Relaxed structures: Zr2Ni

In Zr2Ni, every Zr atom was replaced by Hf or Ta. Each began in the structure of Zr2Ni, and the atoms and the lattice relaxed within its symmetry.

Zr2Ni (I4/mcm), relaxed in PBEsol (VASP):
{"group": "I4/mcm", "cell": {"a": 6.421, "c": 5.15}, "sites": [["Ni", "4a", 0, 0, 0.25], ["Zr", "8h", 0.1631, 0.3369, 0.5]]}

Ta2Ni (I4/mcm), held on the lattice of Zr2Ni, relaxed in PBEsol (VASP):
{"group": "I4/mcm", "cell": {"a": 6.421, "c": 5.15}, "sites": [["Ni", "4a", 0, 0, 0.25], ["Ta", "8h", 0.1598, 0.3402, 0.5]]}
